Tetragonal LaPt2Al2 from first principles

LaPt2Al2 was derived from LaPt2Sn2 (I4/mmm) by replacing Sn by Al.

Structure relaxed by r2SCAN in our DFT code. Relaxed separately: PBEsol (our DFT code).

Computing times, on virtual CPUs of a shared AMD EPYC server
Method | k-points | One run
r2SCAN (our DFT code) | 9×9×9 | 28 s on 1 CPU
PBEsol (our DFT code) | 9×9×9 | 24 s on 1 CPU
r2SCAN+SOC (VASP) | 9×9×9 | not given
MS-PBEl (VASP) | 9×9×9 | not given
HSE06 (our DFT code) | 7×7×7 | 33 s on 4 CPUs
One run is the wall time to compute the 5-atom cell from scratch, at fixed geometry with those k-points, plus any analysis of its bands, orbitals and charges, which differs between methods.

The plasma energy is the unscreened one, from the bands' slopes on the Fermi surface, which was sampled on a fine grid of its own, and not on the k-mesh. It is not the plasmon's energy, which is shifted by transitions between bands. Among metals that have been measured, Drude fits to optical data mostly come within 10% of such values for simple and noble metals. They are up to about 40% lower for transition metals and their compounds, and lower still for strongly correlated ones. The mean over directions is a root mean square, and can be far from the value in any one direction: here the values in the basal plane and along c differ by a factor of up to 1.6. Spin-orbit coupling can matter with Pt: in tests on metals with 5d elements, it lowered the plasma energy by 5% typically and 17% at most. The resistivity is only the part that phonons cause in a perfect, ordered crystal, by the Boltzmann equation with harmonic phonons and no thermal expansion. In tests, half of 74 compounds measured 1.1 to 2 times r2SCAN's value, or 1.2 to 2.1 times PBEsol's, in part from their defects. A quarter measured more, carbides often several times as much, and a few about a third less than was computed. Spin-orbit coupling is left out, and can matter with Pt: in tests with Ta, W, Re, Ir and Pt, leaving it out put the resistivity 4 to 36% low. The mean over directions is the inverse of the mean conductivity, and is near a polycrystal's value.

Tetragonal, I4/mmm (No. 139), with a = 4.188 Å, c = 11.236 Å
Al 4d (0, 1/2, 1/4)
La 2a (0, 0, 0)
Pt 4e (0, 0, 0.3763)

Formation energy (eV/atom): r2SCAN gives −1.212, PBEsol gives −1.090
Volume per atom (Å³): r2SCAN gives 19.70, PBEsol gives 19.31
Resistivity from phonons at 300 K (mean over directions), in μΩ cm: r2SCAN gives 22.5, PBEsol gives 21.6
Drude plasma energy (mean over directions), in eV: r2SCAN gives 5.80, PBEsol gives 5.73

It has no band gap in r2SCAN. It has none in HSE06 either.

At 0 K, r2SCAN finds no imaginary vibration in a supercell of 135 atoms.